ErFe4Co5Ge4 (I4/mcm)

The starting structure is that of LaCo9Si4 (I4/mcm), with La replaced by Er, the Co on one of its sites replaced by Fe, and Si replaced by Ge.

Method
VASP relaxed the atoms and the lattice in PBE, with PBE PAW potentials (Fe_pv, Co, Ge_d, Er_3), a 520 eV cutoff, Gaussian smearing of 0.1 eV and 5×5×5 k-points along the computed cell's own vectors. The spins are collinear and spin–orbit coupling is left out, so no moment has an orbital part. An atom's moment is the part within a sphere round it, so the atoms' moments needn't add up to the cell's. In a test, such moments on V to Ni lay typically 0.2 to 0.4 μB from measured ordered moments. In a test, a search of spin orders like the one below ended with antiparallel spins for three in four known antiferromagnets, and with parallel ones for seven in eight ferromagnets.

Computing times, on virtual CPUs of a shared Intel Xeon server
Method | k-points | Work | Runs | Total CPU time
PBE (VASP) | 5×5×5 | 1 cell of 28 atoms, relaxed | 4 | 13 h
A total includes any relaxation, mostly from another method's geometry, and further runs for band edges, spin states, other properties or references, whose cells and meshes can differ.

The 4f electrons of Er are frozen in the core, as in Er³⁺, so no computed moment includes theirs. By Hund's rules the free ion has 9 μB, from spin and orbit together, and a crystal's field can lower that. The PBE formation energy is against the pure elements, each relaxed by the same method, and has no fitted corrections. In a test on known compounds, such values lay typically 0.05 eV per atom from measured enthalpies, and over 0.18 in one case of ten. It doesn't show whether the crystal is stable against other compounds.

Structure
The crystal is tetragonal (I4/mcm). Its 28-atom cell in fractional coordinates:
a, b, c = 8.107, 8.107, 8.107 Å; α, β, γ = 121.96°, 121.96°, 86.64°
Fe 0.4332 0.3017 0.7349
Fe 0.5668 0.6983 0.2651
Fe 0.8017 0.9332 0.7349
Fe 0.0668 0.8017 0.8685
Fe 0.3017 0.5668 0.8685
Fe 0.9332 0.1983 0.1315
Fe 0.1983 0.0668 0.2651
Fe 0.6983 0.4332 0.1315
Co 0.2988 0.7988 0.745
Co 0.7988 0.0538 0.5
Co 0.7012 0.2012 0.255
Co 0.2012 0.9462 0.5
Co 0.4462 0.7012 0.5
Co 0.5538 0.2988 0.5
Co 0.9462 0.4462 0.745
Co 0.5 0 0.5
Co 0.0538 0.5538 0.255
Co 0 0.5 0.5
Ge 0.8014 0.3014 0.8464
Ge 0.3014 0.455 0.5
Ge 0.455 0.955 0.1536
Ge 0.955 0.8014 0.5
Ge 0.545 0.045 0.8464
Ge 0.6986 0.545 0.5
Ge 0.1986 0.6986 0.1536
Ge 0.045 0.1986 0.5
Er 0.25 0.25 0
Er 0.75 0.75 0

Spin moments in μB, without the 4f electrons of Er, in the same order of atoms:
PBE: 1.90 1.90 1.90 1.90 1.90 1.90 1.90 1.90 0.03 0.03 0.03 0.03 0.03 0.03 0.03 0.39 0.03 0.39 −0.06 −0.06 −0.06 −0.06 −0.06 −0.06 −0.06 −0.06 −0.10 −0.10

Results
Property | Method and value
Net spin moment of the 28-atom cell, without the 4f electrons of Er | PBE gives 15.34 μB
Formation energy | PBE gives −0.243 eV/atom
Volume | PBE gives 13.04 Å³ per atom

In PBE the state given has parallel spins, and no gap or one of under 0.1 eV. Its spins started with sizes of 3 μB on Fe and 2.5 μB on Co. The crystal was first relaxed from a start with parallel spins, and two other patterns of signs were then tried at that geometry. The first state is the one given. The nearest other had antiparallel spins that cancel, and lay 70 meV per atom of Co or Fe above it. An order that wasn't tried may lie lower. The relaxation kept the symmetry of the atoms and their starting spins. Any distortions of under 0.02 Å were then averaged out.